Crystal record: Zr4ZnSnC2 (P-6m2)

Zr4ZnSnC2 was derived from Ta4ZnGaC2 (P-6m2) by replacing Ga by Sn, then replacing Ta by Zr.

The geometry is from r2SCAN (VASP, 520 eV cutoff) under symmetry constraints. Single-point runs followed with BEEF-vdW (VASP). Values from PBEsol (VASP) and the machine-learned potential PET-OMat-S follow a separate relaxation.

Computing times, on virtual CPUs of a shared Intel Xeon server
Method | k-points | One run
r2SCAN (VASP) | 13×13×3 | not given
r2SCAN (GPAW) | 13×13×3 | 2.1 min on 8 CPUs
PBEsol (VASP) | 13×13×3 | not given
BEEF-vdW (VASP) | 13×13×3 | not given
PET-OMat-S | n/a | under 1 s on 1 CPU
One run is the wall time to compute the 8-atom cell from scratch, at fixed geometry with those k-points, plus any analysis of its bands, orbitals and charges, which differs between methods.

The formation energy's elemental references include diamond-cubic C. BEEF-vdW is a GGA with nonlocal correlation for dispersion forces, fitted with surface chemistry in mind. The density of states is a broadened average over interpolated bands, and can be 20% or more from the value at the Fermi level itself.

Method | Formation energy (eV/atom) | Volume per atom (Å³) | Bulk modulus (GPa) | Density of states at E_F (states/eV per atom)
r2SCAN | −0.778 | 17.61 | n/a | 0.53
PBEsol | −0.730 | 17.13 | n/a | 0.58
PET-OMat-S | −0.711 | 17.68 | 110 | n/a
BEEF-vdW | n/a | n/a | n/a | 0.60

It has no band gap in r2SCAN, and the states at the Fermi level are mainly Zr d.

At 0 K, PET-OMat-S finds no imaginary vibration in a supercell of 32 atoms.

The crystal is hexagonal (P-6m2). Its primitive cell in JSON:
{"lattice_angstrom": [[3.3497, 0.0, 0.0], [-1.6749, 2.9009, 0.0], [0.0, 0.0, 14.495]], "species": ["C", "C", "Zn", "Sn", "Zr", "Zr", "Zr", "Zr"], "fractional": [[0.6667, 0.3333, 0.245], [0.6667, 0.3333, 0.755], [0.0, 0.0, 0.0], [0.3333, 0.6667, 0.5], [0.0, 0.0, 0.3316], [0.0, 0.0, 0.6684], [0.3333, 0.6667, 0.1581], [0.3333, 0.6667, 0.8419]]}